Relaxed structures: CdTe

In CdTe, a fraction x of the Te atoms was replaced by S. Every composition used one cell of 8 atoms with 4 of these sites, and the atoms and the lattice relaxed.

Cd2TeS (P-4m2), relaxed in LDA (GPAW):
{"group": "P-4m2", "cell": {"a": 4.3, "c": 6.044}, "sites": [["Cd", "2g", 0, 0.5, 0.2207], ["S", "1a", 0, 0, 0], ["Te", "1c", 0.5, 0.5, 0.5]]}

Cd4TeS3 (P-43m), relaxed in LDA (GPAW):
{"group": "P-43m", "cell": {"a": 5.91}, "sites": [["Cd", "4e", 0.2358, 0.2358, 0.2358], ["S", "3d", 0, 0, 0.5], ["Te", "1b", 0.5, 0.5, 0.5]]}
